Relaxed structures: Au5Sn

In Au5Sn, every Au atom was replaced by Ni, Cu, Pd or Ag. Each began in the structure of Au5Sn, and the atoms and the lattice relaxed within its symmetry.

Au5Sn (R32), relaxed in LDA (SIESTA):
{"group": "R32", "cell": {"a": 5.07, "c": 14.327}, "sites": [["Au", "6c", 0, 0, 0.171], ["Au", "9d", 0, 0.6741, 0], ["Sn", "3b", 0, 0, 0.5]]}

Ni5Sn (R32), relaxed in PBEsol (our DFT code):
{"group": "R32", "cell": {"a": 4.412, "c": 12.553}, "sites": [["Ni", "6c", 0, 0, 0.1676], ["Ni", "9d", 0, 0.6767, 0], ["Sn", "3b", 0, 0, 0.5]]}

Ni5Sn (R32), relaxed in HSE06 (our DFT code):
{"group": "R32", "cell": {"a": 4.411, "c": 12.666}, "sites": [["Ni", "6c", 0, 0, 0.1666], ["Ni", "9d", 0, 0.6743, 0], ["Sn", "3b", 0, 0, 0.5]]}

Ag5Sn (R32), relaxed in HSE12 (our DFT code):
{"group": "R32", "cell": {"a": 5.152, "c": 14.529}, "sites": [["Ag", "6c", 0, 0, 0.165], ["Ag", "9d", 0, 0.6674, 0], ["Sn", "3b", 0, 0, 0.5]]}

Ag5Sn (R32), relaxed in LDA (SIESTA):
{"group": "R32", "cell": {"a": 5.019, "c": 14.189}, "sites": [["Ag", "6c", 0, 0, 0.1681], ["Ag", "9d", 0, 0.6714, 0], ["Sn", "3b", 0, 0, 0.5]]}

Pd5Sn (R32), held on the lattice of Au5Sn, relaxed in r2SCAN (our DFT code):
{"group": "R32", "cell": {"a": 5.13, "c": 14.521}, "sites": [["Pd", "6c", 0, 0, 0.165], ["Pd", "9d", 0, 0.6659, 0], ["Sn", "3b", 0, 0, 0.5]]}

Pd5Sn (R32), held on the lattice of Au5Sn, relaxed in PBEsol (our DFT code):
{"group": "R32", "cell": {"a": 5.08, "c": 14.398}, "sites": [["Pd", "6c", 0, 0, 0.1654], ["Pd", "9d", 0, 0.6678, 0], ["Sn", "3b", 0, 0, 0.5]]}

Pd5Sn (R32), held on the lattice of Au5Sn, relaxed in HSE06 (our DFT code):
{"group": "R32", "cell": {"a": 5.105, "c": 14.682}, "sites": [["Pd", "6c", 0, 0, 0.1642], ["Pd", "9d", 0, 0.6631, 0], ["Sn", "3b", 0, 0, 0.5]]}
